Relaxed structures: Na4SeSO8

One point defect at a time was put into Na4SeSO8: O vacancy (4-fold site); Na vacancy (site 2 of 2); Na interstitial. The perfect cell has 28 atoms. Its lattice was held, and the atoms relaxed.

A neutral O vacancy (4-fold site) in Na4SeSO8 (F222), 28-atom cell, relaxed in r2SCAN:
27
Lattice="5.9836 0 0 0 4.9573 -6.2089 0 4.9573 6.2089" pbc="T T T"
O 5.378 6.649 -3.941
O 0.687 3.376 -3.85
Na 4.505 4.328 -3.161
Na 1.558 5.604 -3.236
S 4.478 7.453 -3.074
O 3.643 6.509 -2.288
O 2.327 3.131 -2.102
O 0.943 5.874 -0.98
O 5.022 3.888 -0.908
O 1.98 8.914 -0.826
Se 5.956 4.939 -0.042
Na 2.961 6.92 -0.005
Na 0.193 1.85 0.054
Na 2.964 3.293 0.132
Na 0.021 8.08 0.065
O 2.236 1.109 0.78
O 4.982 5.954 0.814
O 4.008 9.001 0.832
O 0.901 4.007 0.945
O 3.607 3.394 2.329
O 2.286 6.478 2.301
Na 4.431 5.582 2.998
Na 1.411 4.215 3.186
S 1.447 7.348 3.169
O 0.497 6.47 3.911
O 5.281 3.374 4.025
Se 3.13 5.034 5.991

A neutral O vacancy (4-fold site) in Na4SeSO8 (F222), 28-atom cell, relaxed in PBEsol:
27
Lattice="6.0099 0 0 0 4.9931 -6.2339 0 4.9931 6.2339" pbc="T T T"
O 5.403 6.711 -3.963
O 0.696 3.398 -3.859
Na 1.567 5.641 -3.258
Na 4.532 4.366 -3.174
O 3.659 6.556 -2.302
O 2.341 3.14 -2.098
O 0.949 5.917 -0.996
O 5.043 3.918 -0.913
O 1.978 8.966 -0.823
Se 5.986 4.978 -0.048
Na 2.973 6.97 -0.007
Na 0.209 1.882 0.052
Na 2.983 3.307 0.136
Na 0.014 8.141 0.071
O 2.244 1.115 0.781
O 5.008 6.003 0.814
O 4.023 9.062 0.842
O 0.912 4.042 0.946
O 3.615 3.421 2.338
O 2.296 6.52 2.316
Na 4.453 5.617 2.996
S 4.495 2.519 3.145
Na 1.411 4.248 3.206
S 1.455 7.396 3.189
O 0.494 6.515 3.931
O 5.297 3.404 4.044
Se 3.136 5.057 6.015

A neutral Na vacancy (site 2 of 2) in Na4SeSO8 (F222), 28-atom cell, spin-polarized, relaxed in r2SCAN:
27
Lattice="5.9836 0 0 0 4.9573 -6.2089 0 4.9573 6.2089" pbc="T T T"
O 0.639 3.465 -3.945
O 5.419 6.446 -3.847
S 1.496 2.599 -3.104
Na 4.488 4.258 -3.104
Na 1.496 5.806 -3.104
S 4.488 7.333 -3.104
O 3.557 6.446 -2.362
O 2.353 3.465 -2.264
O 3.953 0.993 -0.927
O 5.007 3.997 -0.898
O 0.958 5.945 -0.861
O 2.065 8.887 -0.919
Na 3.022 6.79 -0.057
Na 2.95 3.141 0.013
Se 0.002 4.947 0.038
Na 0.042 8.099 -0.013
Na 5.954 1.833 0.057
O 2.034 0.988 0.861
O 0.927 3.93 0.919
O 5.022 5.95 0.927
O 3.968 8.955 0.898
O 3.761 3.245 2.162
O 2.352 6.686 2.266
Na 4.488 5.406 3.104
O 0.64 6.686 3.943
O 5.214 3.245 4.047
Se 2.99 4.947 6.171

A neutral Na vacancy (site 2 of 2) in Na4SeSO8 (F222), 28-atom cell, spin-polarized, relaxed in PBEsol:
27
Lattice="6.0099 0 0 0 4.9931 -6.2339 0 4.9931 6.2339" pbc="T T T"
O 0.64 3.49 -3.959
O 5.444 6.495 -3.862
S 1.502 2.61 -3.117
Na 4.507 4.284 -3.117
Na 1.502 5.839 -3.117
S 4.507 7.392 -3.117
O 3.571 6.495 -2.372
O 2.365 3.49 -2.275
O 3.967 1.004 -0.938
O 5.012 4.035 -0.899
O 0.965 5.985 -0.864
O 2.081 8.944 -0.92
Na 5.978 1.846 0.045
Na 2.955 3.161 0.013
Se 6.007 4.983 0.038
Na 3.037 6.839 -0.045
Na 0.05 8.154 -0.013
O 2.04 0.992 0.864
O 0.924 3.951 0.92
O 5.048 5.997 0.938
O 4.003 9.028 0.899
O 3.776 3.269 2.168
O 2.368 6.742 2.271
Na 4.507 5.439 3.117
O 0.637 6.742 3.963
O 5.239 3.269 4.066
Se 3.008 4.983 6.196

A neutral Na interstitial in Na4SeSO8 (F222), 28-atom cell, spin-polarized, relaxed in r2SCAN:
{"group": "C2", "cell": {"a": 9.915, "b": 12.418, "c": 5.984, "beta": 90.0}, "sites": [["Na", "2a", 0, 0.9365, 0], ["Na", "4c", 0.0584, 0.2417, 0.2573], ["Na", "4c", 0.096, 0.7488, 0.7379], ["Na", "4c", 0.1881, 0.4957, 0.499], ["Na", "4c", 0.2162, 0.0229, 0.9991], ["O", "4c", 0.0912, 0.0565, 0.3275], ["O", "4c", 0.092, 0.5712, 0.8324], ["O", "4c", 0.1016, 0.4225, 0.153], ["O", "4c", 0.1296, 0.9352, 0.697], ["O", "4c", 0.1538, 0.8252, 0.1327], ["O", "4c", 0.1577, 0.3132, 0.6039], ["O", "4c", 0.1681, 0.1948, 0.9194], ["O", "4c", 0.1681, 0.6759, 0.3843], ["S", "4c", 0.249, 0.7523, 0.2495], ["Se", "2a", 0, 0.4956, 0], ["Se", "2b", 0, 0.9756, 0.5]]}

A neutral Na interstitial in Na4SeSO8 (F222), 28-atom cell, spin-polarized, relaxed in PBEsol:
{"group": "C2", "cell": {"a": 9.986, "b": 12.468, "c": 6.01, "beta": 90.0}, "sites": [["Na", "2a", 0, 0.9332, 0], ["Na", "4c", 0.0571, 0.2421, 0.2565], ["Na", "4c", 0.0993, 0.7481, 0.7351], ["Na", "4c", 0.1897, 0.4947, 0.5005], ["Na", "4c", 0.2164, 0.0244, 0.9953], ["O", "4c", 0.0915, 0.0577, 0.3272], ["O", "4c", 0.0931, 0.5717, 0.8331], ["O", "4c", 0.1013, 0.4232, 0.1544], ["O", "4c", 0.1285, 0.9335, 0.6966], ["O", "4c", 0.1555, 0.8264, 0.1356], ["O", "4c", 0.1574, 0.3121, 0.5998], ["O", "4c", 0.1671, 0.1958, 0.9194], ["O", "4c", 0.1686, 0.6748, 0.3825], ["S", "4c", 0.2497, 0.7523, 0.2508], ["Se", "2a", 0, 0.4962, 0], ["Se", "2b", 0, 0.9768, 0.5]]}
